Relaxed structures: CrFeB4

A uniaxial stress strained CrFeB4 along [1-100]. Positive strain is tensile. The atoms and the rest of the lattice relaxed, so that the only stress is the imposed one.

CrFeB4 (P-6m2), -2% uniaxial strain along [1-100], relaxed in PBEsol (VASP):
{"group": "Amm2", "cell": {"a": 6.936, "b": 2.803, "c": 4.71}, "sites": [["B", "4c", 0.2027, 0, 0.6698], ["B", "4c", 0.3065, 0, 0.3307], ["Cr", "2a", 0, 0, 0.3317], ["Fe", "2b", 0.5, 0, 0.6672]]}

CrFeB4 (P-6m2), -1% uniaxial strain along [1-100], relaxed in PBEsol (VASP):
{"group": "Amm2", "cell": {"a": 6.931, "b": 2.789, "c": 4.758}, "sites": [["B", "4c", 0.2028, 0, 0.6682], ["B", "4c", 0.3064, 0, 0.332], ["Cr", "2a", 0, 0, 0.3326], ["Fe", "2b", 0.5, 0, 0.6669]]}

CrFeB4 (P-6m2), +1% uniaxial strain along [1-100], relaxed in PBEsol (VASP):
{"group": "Amm2", "cell": {"a": 6.922, "b": 2.761, "c": 4.854}, "sites": [["B", "4c", 0.2029, 0, 0.3348], ["B", "4c", 0.3062, 0, 0.6654], ["Cr", "2a", 0, 0, 0.666], ["Fe", "2b", 0.5, 0, 0.3335]]}

CrFeB4 (P-6m2), +2% uniaxial strain along [1-100], relaxed in PBEsol (VASP):
{"group": "Amm2", "cell": {"a": 6.919, "b": 2.747, "c": 4.902}, "sites": [["B", "4c", 0.2031, 0, 0.3363], ["B", "4c", 0.3062, 0, 0.6642], ["Cr", "2a", 0, 0, 0.6653], ["Fe", "2b", 0.5, 0, 0.3337]]}

CrFeB4 (P-6m2), +2% uniaxial strain along [1-100], other dimensions held, relaxed in PBEsol (VASP):
{"group": "Amm2", "cell": {"a": 6.927, "b": 2.775, "c": 4.902}, "sites": [["B", "4c", 0.2032, 0, 0.3353], ["B", "4c", 0.3059, 0, 0.6651], ["Cr", "2a", 0, 0, 0.6658], ["Fe", "2b", 0.5, 0, 0.3335]]}
